Relaxed structures: HfWO4

Films of HfWO4 with (100) faces were cut to different thicknesses. Each has the bulk's composition, and bare surfaces. The in-plane lattice was held at the bulk's, and all atoms relaxed.

HfWO4 (I-4m2), relaxed in PBE (GPAW):
{"group": "I-4m2", "cell": {"a": 4.037, "c": 9.484}, "sites": [["Hf", "2a", 0, 0, 0], ["O", "4e", 0, 0, 0.2361], ["O", "4f", 0, 0.5, 0.531], ["W", "2d", 0, 0.5, 0.75]]}

The (100) surface of HfWO4 (I-4m2), 4.0 Å film, relaxed in PBE (GPAW):
12
Lattice="4.0384 0 0 0 9.4728 0 0 0 15.0163" pbc="T T F"
O 0 5.123 6.069
O 2.019 2.706 6.416
O 2.019 6.938 6.482
O 0 8.942 6.483
Hf 2.019 4.818 6.694
W 0 6.997 6.847
W 2.019 2.26 8.17
Hf 0 0.082 8.322
O 0 2.201 8.534
O 2.019 4.205 8.533
O 0 7.442 8.6
O 2.019 0.386 8.947

The (100) surface of HfWO4 (I-4m2), 6.0 Å film, relaxed in PBE (GPAW):
18
Lattice="4.0384 0 0 0 9.4728 0 0 0 17.0327" pbc="T T F"
O 2.019 6.868 5.526
W 0 7.125 5.757
O 0 5.099 5.952
O 0 8.804 6.379
Hf 2.019 5 6.608
O 2.019 2.935 6.855
O 2.019 0.154 8.516
O 0 2.002 8.516
W 2.019 2.132 8.516
O 2.019 5.153 8.516
O 0 7.055 8.516
Hf 0 8.939 8.516
O 2.019 2.935 10.178
Hf 2.019 5 10.425
O 0 8.804 10.653
O 0 5.099 11.081
W 0 7.125 11.276
O 2.019 6.868 11.507

The (100) surface of HfWO4 (I-4m2), 8.1 Å film, relaxed in PBE (GPAW):
24
Lattice="4.0384 0 0 0 9.4728 0 0 0 19.049" pbc="T T F"
O 0 5.139 5.91
O 2.019 2.719 6.559
Hf 2.019 4.772 6.571
O 0 8.871 6.551
O 2.019 6.921 6.671
W 0 6.972 6.795
Hf 0 0.138 8.408
O 0 2.264 8.411
W 2.019 2.316 8.391
O 2.019 4.432 8.514
O 2.019 0.283 8.647
O 0 7.273 8.678
O 2.019 2.536 10.371
O 0 5.02 10.402
O 0 9.169 10.535
Hf 2.019 4.875 10.641
O 2.019 7.001 10.638
W 0 7.052 10.658
W 2.019 2.236 12.254
O 0 2.184 12.378
Hf 0 0.036 12.478
O 2.019 4.134 12.498
O 0 7.455 12.49
O 2.019 0.402 13.139
